Crystal record: Ta4Nb4Cr12CoNi3 (C2/m)

This crystal was modelled from Nb2Cr3Co (R-3m) by making a 1 + 1 superlattice of Nb and Ta (11-20) planes ({110} on the underlying cubic axes), then replacing 75% of the Co by Ni in an ordered pattern.

PBEsol: plane-wave DFT, gave the structure
HSE06: hybrid DFT, at the PBEsol geometry
SevenNet-l3i5: machine-learned potential, relaxed for itself
r2SCAN: meta-GGA DFT, relaxed for itself

Computing times, on virtual CPUs of a shared AMD EPYC server
Method | k-points | One run
PBEsol | 5×5×5 | 94 s on 2 CPUs
r2SCAN | 5×5×5 | 90 s on 2 CPUs
HSE06 | 5×5×5 | 2.3 min on 16 CPUs
SevenNet-l3i5 | n/a | under 1 s on 1 CPU
One run is the wall time to compute the 24-atom cell from scratch, at fixed geometry with those k-points, plus any analysis of its bands, orbitals and charges, which differs between methods.

The properties listed below are for a state with no moment on Co, Cr or Ni. HSE06 tends to make a metal's bands too wide and its moments too large, so a GGA is often nearer to measurement. The density of states is a broadened average over interpolated bands, and can be 20% or more from the value at the Fermi level itself.

Property | PBEsol | HSE06 | SevenNet-l3i5 | r2SCAN
Formation energy (eV/atom) | −0.096 | n/a | −0.162 | 0.069
Volume per atom (Å³) | 13.16 | n/a | 13.69 | 13.38
Bulk modulus (GPa) | n/a | n/a | 210 | n/a
Density of states within 0.4 eV of E_F (states/eV per atom) | 1.23 | 0.88 | n/a | 1.18

It has no band gap in PBEsol. It has none in HSE06 either.

At 0 K, SevenNet-l3i5 finds no imaginary vibration at the zone centre.

data_Ta4Nb4Cr12CoNi3
_symmetry_space_group_name_H-M 'C2/m'
_symmetry_Int_Tables_number 12
_cell_length_a 9.863
_cell_length_b 9.413
_cell_length_c 8.156
_cell_angle_alpha 90
_cell_angle_beta 123.47
_cell_angle_gamma 90
loop_
_atom_site_label
_atom_site_fract_x
_atom_site_fract_y
_atom_site_fract_z
Cr1 0.2509 0.126 0.2517
Cr2 0.2514 0.3744 0.2518
Cr3 0.25 0.25 0
Cr4 0.2493 0 0.5004
Ni1 0 0.2499 0
Ni2 0 0.5 0.5
Co1 0 0 0.5
Ta1 0.0654 0.2498 0.3763
Nb1 0.4335 0 0.1214
Nb2 0.0654 0 0.8774